Relaxed structures: LuOs3B2

In LuOs3B2, one B atom in 12 was replaced by Al or P. All runs used one cell of 36 atoms, in which the atoms and the lattice relaxed.

LuOs3B2 (P6/mmm), relaxed in r2SCAN (VASP):
{"group": "P6/mmm", "cell": {"a": 5.499, "c": 3.017}, "sites": [["B", "2c", "1/3", "2/3", 0], ["Lu", "1a", 0, 0, 0], ["Os", "3g", 0, 0.5, 0.5]]}

Al substituting for B in LuOs3B2 (P6/mmm), 1 in 12, relaxed in r2SCAN (VASP):
{"group": "R32", "cell": {"a": 9.512, "c": 18.589}, "sites": [["Al", "3a", 0, 0, 0], ["B", "3b", 0, 0, 0.5], ["B", "6c", 0, 0, 0.175], ["B", "6c", 0, 0, 0.3294], ["B", "9d", 0, 0.6911, 0], ["B", "9e", 0, 0.6873, 0.5], ["Lu", "9d", 0, 0.3176, 0], ["Lu", "9e", 0, 0.3074, 0.5], ["Os", "18f", 0.0007, 0.829, 0.747], ["Os", "18f", 0.0014, 0.8348, 0.5905], ["Os", "18f", 0.0034, 0.8316, 0.9015]]}

Al substituting for B in LuOs3B2 (P6/mmm), 1 in 12, relaxed in PBEsol (VASP):
{"group": "R32", "cell": {"a": 9.429, "c": 18.668}, "sites": [["Al", "3a", 0, 0, 0], ["B", "3b", 0, 0, 0.5], ["B", "6c", 0, 0, 0.1778], ["B", "6c", 0, 0, 0.3273], ["B", "9d", 0, 0.7028, 0], ["B", "9e", 0, 0.6961, 0.5], ["Lu", "9d", 0, 0.3168, 0], ["Lu", "9e", 0, 0.3049, 0.5], ["Os", "18f", 0.0008, 0.8268, 0.2535], ["Os", "18f", 0.0019, 0.8351, 0.5933], ["Os", "18f", 0.0039, 0.8326, 0.8989]]}

P substituting for B in LuOs3B2 (P6/mmm), 1 in 12, relaxed in r2SCAN (VASP):
{"group": "R32", "cell": {"a": 9.57, "c": 18.241}, "sites": [["B", "3a", 0, 0, 0], ["B", "6c", 0, 0, 0.1689], ["B", "6c", 0, 0, 0.3309], ["B", "9d", 0, 0.6766, 0], ["B", "9e", 0, 0.6658, 0.5], ["Lu", "9d", 0, 0.3203, 0], ["Lu", "9e", 0, 0.3286, 0.5], ["Os", "18f", 0.0003, 0.8347, 0.086], ["Os", "18f", 0.0009, 0.8323, 0.2498], ["Os", "18f", 0.0015, 0.831, 0.4107], ["P", "3b", 0, 0, 0.5]]}

P substituting for B in LuOs3B2 (P6/mmm), 1 in 12, relaxed in PBEsol (VASP):
{"group": "R32", "cell": {"a": 9.529, "c": 18.181}, "sites": [["B", "3a", 0, 0, 0], ["B", "6c", 0, 0, 0.1696], ["B", "6c", 0, 0, 0.3299], ["B", "9d", 0, 0.6792, 0], ["B", "9e", 0, 0.6697, 0.5], ["Lu", "9d", 0, 0.3173, 0], ["Lu", "9e", 0, 0.3261, 0.5], ["Os", "18f", 0.0006, 0.835, 0.087], ["Os", "18f", 0.0012, 0.8317, 0.2497], ["Os", "18f", 0.0019, 0.8314, 0.4094], ["P", "3b", 0, 0, 0.5]]}
